NaGaSSe (P3m1)

NaGaSSe was built from InGaSSe (P3m1; itself made from InSe by substitution) by replacing In by Na.

How was it computed?
GPAW relaxed the cell in PBE+D3(BJ), with GPAW's PBE PAW data sets, plane waves to 550 eV, Gaussian smearing of 0.1 eV, D3(BJ) dispersion.

Computing times, on virtual CPUs of a shared server
Method | k-points | One run
PBE+D3(BJ) (GPAW) | 11×11×3 | 2.6 min on 2 CPUs
One run is the wall time to compute the 8-atom cell from scratch, at fixed geometry with those k-points, plus any analysis of its bands, orbitals and charges, which differs between methods.

A machine-learned potential finds that this structure, once disturbed, distorts and gains at least 389 meV per atom. The density of states is a broadened average over interpolated bands, and can be 20% or more from the value at the Fermi level itself. The formation energy's elemental references include the S8 molecule.

Where are the atoms?
The crystal is trigonal, P3m1 (No. 156), with a = 3.734 Å, c = 16.837 Å. Its sites are S 1b (1/3, 2/3, 0.8579), 1a (0, 0, 0.6945); Ga 1a (0, 0, 0.9174), 1a (0, 0, 0.0640); Se 1b (1/3, 2/3, 0.1350), 1a (0, 0, 0.3097); Na 1c (2/3, 1/3, 0.6113), 1c (2/3, 1/3, 0.4103).

What does the calculation predict?
Property | PBE+D3(BJ)
Formation energy (eV/atom) | −0.273
Volume per atom (Å³) | 25.41
Density of states at E_F (states/eV per atom) | 0.58

It has no band gap in PBE+D3(BJ), and the states at the Fermi level are mainly S p and Se p.